Nd3PrFe8P8 (P4/mmm)

The starting structure is that of PrLa3Co8P8 (P4/mmm), with La replaced by Nd, and Co replaced by Fe.

Method
VASP relaxed the atoms and the lattice in PBE, with PBE PAW potentials (P, Fe_pv, Pr_3, Nd_3), a 520 eV cutoff, Gaussian smearing of 0.1 eV and 7×7×1 k-points along the computed cell's own vectors. The spins are collinear and spin–orbit coupling is left out, so no moment has an orbital part. An atom's moment is the part within a sphere round it, so the atoms' moments needn't add up to the cell's.

Computing times, on virtual CPUs of a shared Intel Xeon server
Method | k-points | Work | Runs | Total CPU time
PBE (VASP) | 7×7×1 | 1 cell of 20 atoms, relaxed | 5 | 2.1 h
A total includes any relaxation, mostly from another method's geometry, and further runs for band edges, spin states, other properties or references, whose cells and meshes can differ.

The 4f electrons of Pr are frozen in the core, as in Pr³⁺, so no computed moment includes theirs. By Hund's rules the free ion has 3.2 μB, from spin and orbit together, and a crystal's field can lower that. The 4f electrons of Nd are frozen in the core, as in Nd³⁺, so no computed moment includes theirs. By Hund's rules the free ion has 3.27 μB, from spin and orbit together, and a crystal's field can lower that. The PBE formation energy is against the pure elements, each relaxed by the same method, and has no fitted corrections. In a test on known compounds, such values lay typically 0.05 eV per atom from measured enthalpies, and over 0.18 in one case of ten. It doesn't show whether the crystal is stable against other compounds.

Structure
The crystal is tetragonal, P4/mmm (No. 123), with a = 3.821 Å, c = 20.857 Å. These and the sites are of the conventional cell, and the computed one has 20 atoms.

Element | Site | Position | Spin moment in PBE, without the 4f electrons of Pr and Nd (μB)
P | 2h | 1/2, 1/2, 0.1790 | 0.00
P | 2g | 0, 0, 0.4280 | 0.00
P | 2h | 1/2, 1/2, 0.3232 | 0.00
P | 2g | 0, 0, 0.0743 | 0.00
Fe | 4i | 0, 1/2, 0.1267 | 0.00
Fe | 4i | 0, 1/2, 0.3756 | 0.00
Pr | 1c | 1/2, 1/2, 0 | 0.00
Nd | 2g | 0, 0, 0.2511 | 0.00
Nd | 1d | 1/2, 1/2, 1/2 | 0.00

Results
Net spin moment of the 20-atom cell, without the 4f electrons of Pr and Nd: PBE gives 0.00 μB
Formation energy: PBE gives −0.982 eV/atom
Volume: PBE gives 15.23 Å³ per atom

In PBE the state given has no atom with a moment of 0.1 μB or more, and no gap or one of under 0.1 eV. Its spins started with sizes of 3 μB on Fe. The crystal was first relaxed from a start with parallel spins, and two other patterns of signs were then tried at that geometry. Both ended with much the same moments as the first. An order that wasn't tried may lie lower. The relaxation kept the symmetry of the atoms and their starting spins. Any distortions of under 0.02 Å were then averaged out.